V2NiSi2 (P4/mbm)

This crystal was built from Ti2NiSi2 (P4/mbm) by replacing Ti by V.

Structure relaxed by r2SCAN in our DFT code. Relaxed separately: the hybrid HSE06 (our DFT code).

Computing times, on virtual CPUs of a shared AMD EPYC server
Method | k-points | One run
r2SCAN (our DFT code) | 5×5×8 | 37 s on 1 CPU
r2SCAN-L (VASP) | 5×5×8 | not given
r2SCAN+rVV10 (our DFT code) | 5×5×8 | 24 s on 1 CPU
HSE06 (our DFT code) | 5×5×8 | 50 s on 4 CPUs
One run is the wall time to compute the 10-atom cell from scratch, at fixed geometry with those k-points, plus any analysis of its bands, orbitals and charges, which differs between methods.

The properties listed below are for a state with no moment on Ni. The resistivity is only the part that phonons cause in a perfect, ordered crystal, by the Boltzmann equation with harmonic phonons and no thermal expansion. In tests, half of 74 compounds measured 1.1 to 2 times r2SCAN's value, or 1.2 to 2.1 times PBEsol's, in part from their defects. A quarter measured more, carbides often several times as much, and a few about a third less than was computed. With a mean free path under about 3 nm a real metal's resistivity begins to saturate. That is left out, and may be why PBEsol puts titanium's and vanadium's about 25% high. Vanadium's is 60% high in r2SCAN, which makes its coupling too strong. The mean over directions is the inverse of the mean conductivity, and is near a polycrystal's value. HSE06 tends to make a metal's bands too wide and its moments too large, so a GGA is often nearer to measurement.

data_V2NiSi2
_symmetry_space_group_name_H-M 'P4/mbm'
_symmetry_Int_Tables_number 127
_cell_length_a 5.963
_cell_length_b 5.963
_cell_length_c 3.492
_cell_angle_alpha 90
_cell_angle_beta 90
_cell_angle_gamma 90
loop_
_atom_site_label
_atom_site_fract_x
_atom_site_fract_y
_atom_site_fract_z
Si1 0.1366 0.3634 0.5
V1 0.3316 0.1684 0
Ni1 0 0 0.5

Property | Method and value
Formation energy (eV/atom) | r2SCAN gives −0.455, HSE06 gives −0.488
Volume per atom (Å³) | r2SCAN gives 12.42, HSE06 gives 12.27
Resistivity from phonons at 300 K (mean over directions), in μΩ cm | r2SCAN gives 101.1
Bulk modulus (GPa) | HSE06 gives 205

It has no band gap in r2SCAN, and the states at the Fermi level are mainly V d. It has none in HSE06 either. PBEsol in our DFT code disagrees on the resistivity from phonons at 300 K (mean over directions), giving 61.5 μΩ cm.

At 0 K, r2SCAN finds no imaginary vibration in a supercell of 160 atoms, though HSE06 finds it unstable, with imaginary vibration at the zone centre (down to 159i cm⁻¹).